Crystal record: Li3VO4 (Pmn21)

The starting structure is Materials Project mp-19219.

VASP relaxed the atoms and the lattice in PBE+U, with PBE PAW potentials (Li_sv, O, V_pv), a 520 eV cutoff, Gaussian smearing of 0.05 eV, U = 3.25 eV on V d and 4×4×5 k-points along the computed cell's own vectors. r2SCAN was run once at that geometry, with no U, from the same starting spins. The spins are collinear and spin–orbit coupling is left out, so no moment has an orbital part. An atom's moment is the part within a sphere round it, so the atoms' moments needn't add up to the cell's.

Computing times, on virtual CPUs of a shared server
Method | k-points | Work | Runs | Total CPU time
PBE+U (VASP) | 4×4×5 | 1 cell of 16 atoms, relaxed | 3 | 14 min
r2SCAN (VASP) | 4×4×5 | 1 cell of 16 atoms, fixed geometry | 1 | 15 min
A total includes any relaxation, mostly from another method's geometry, and further runs for band edges, spin states, other properties or references, whose cells and meshes can differ.

The PBE+U formation energy is against the pure elements, each relaxed by the same method but with no U on V. It includes the fitted corrections of Wang et al. (2021) that the Materials Project uses: −0.687 eV for each O and −1.700 eV for each V. In a test on known compounds, such values lay typically 0.05 eV per atom from measured enthalpies, and over 0.18 in one case of ten. It doesn't show whether the crystal is stable against other compounds.

The crystal is orthorhombic (Pmn21). Its 16-atom cell in extended XYZ format, in Å:
16
Lattice="6.3694 0 0 0 5.489 0 0 0 5.0155" pbc="T T T"
Li 1.579 3.667 0.046
Li 1.606 1.822 2.553
Li 4.763 1.822 2.553
Li 4.791 3.667 0.046
Li 3.185 0.913 0.047
Li 0 4.576 2.555
O 1.439 1.761 0.56
O 0 0.949 3.279
O 4.93 1.761 0.56
O 1.746 3.728 3.067
O 4.624 3.728 3.067
O 3.185 0.727 3.06
O 0 4.762 0.552
O 3.185 4.54 0.771
V 0 0.933 0.007
V 3.185 4.556 2.515

Spin moments in μB, in the same order of atoms:
PBE+U: 0.00 0.00 0.00 0.00 0.00 0.00 0.00 0.00 0.00 0.00 0.00 0.00 0.00 0.00 0.00 0.00
r2SCAN: 0.00 0.00 0.00 0.00 0.00 0.00 0.00 0.00 0.00 0.00 0.00 0.00 0.00 0.00 0.00 0.00

Property | Method and value
Net spin moment of the 16-atom cell | PBE+U gives 0.00 μB, r2SCAN gives 0.00 μB
Formation energy | PBE+U gives −2.522 eV/atom
Volume | PBE+U gives 10.96 Å³ per atom

In PBE+U the state given has no atom with a moment of 0.1 μB or more, and a gap at the computed k-points. Its spins started with sizes of 3 μB on V. The crystal was first relaxed from a start with parallel spins, and one other pattern of signs was then tried at that geometry. That ended with much the same moments as the first. An order that wasn't tried may lie lower. The relaxation kept the symmetry of the atoms and their starting spins. Any distortions of under 0.02 Å were then averaged out.

The measured lattice constant a is 6.3259 Å (Shannon and Calvo, 1973), while PBE+U gives 6.369 Å. The measured lattice constant b is 5.446 Å (Shannon and Calvo, 1973), while PBE+U gives 5.489 Å. The measured lattice constant c is 4.9469 Å (Shannon and Calvo, 1973), while PBE+U gives 5.016 Å.